Tetragonal Ni2Cu2InSn from first principles

Ni2Cu2InSn was derived from Pd2Cu2InSn (I4mm; itself made from CuAuSn by substitution) by replacing Pd by Ni.

How was it computed?
We optimised the atoms and lattice with plane-wave r2SCAN in our DFT code, keeping the symmetry. For comparison we relaxed it with the hybrid HSE06 (our DFT code), PBEsol (our DFT code) and the machine-learned potential MACE-MPA-0.

Computing times, on virtual CPUs of a shared AMD EPYC server
Method | k-points | One run
r2SCAN (our DFT code) | 9×9×9 | 76 s on 1 CPU
PBEsol (our DFT code) | 9×9×9 | 56 s on 1 CPU
r2SCAN (our DFT code, second run) | 9×9×9 | 54 s on 1 CPU
HSE06 (our DFT code) | 7×7×7 | 67 s on 4 CPUs
MACE-MPA-0 | n/a | under 1 s on 1 CPU
One run is the wall time to compute the 6-atom cell from scratch, at fixed geometry with those k-points, plus any analysis of its bands, orbitals and charges, which differs between methods.

The properties listed below are for a state with no moment on Ni. HSE06 tends to make a metal's bands too wide and its moments too large, so a GGA is often nearer to measurement. The density of states is a broadened average over interpolated bands, and can be 20% or more from the value at the Fermi level itself.

Where are the atoms?
The crystal is tetragonal (I4mm). Its primitive cell in extended XYZ format, in Å:
6
Lattice="0.9263 -2.4093 2.5812 -0.9263 2.4093 2.5812 -5.215 -4.7705 0" pbc="T T T"
Cu 0.454 -1.208 3.872
Cu 0.454 -1.208 1.291
Ni -0.648 -3.015 2.581
Ni -4.591 -1.765 2.581
In -2.072 -0.797 2.581
Sn -3.099 -3.957 2.581

What is known of its stability?
At 0 K, r2SCAN finds no imaginary vibration at the zone centre.

What does the calculation predict?
Property | r2SCAN | HSE06 | PBEsol | MACE-MPA-0
Formation energy (eV/atom) | −0.031 | −0.082 | −0.082 | −0.077
Volume per atom (Å³) | 14.61 | 14.75 | 14.42 | 15.20
Bulk modulus (GPa) | n/a | n/a | 134 | 100
Density of states at E_F (states/eV per atom) | 0.47 | 0.31 | 0.48 | n/a
Shear modulus (GPa) | n/a | n/a | 38 | 32
Debye temperature from elasticity (K) | n/a | n/a | 282 | 258

It has no band gap in r2SCAN. It has none in HSE06 either. VdW-DF2 in the program VASP disagrees on the volume per atom, giving 16.88 Å³.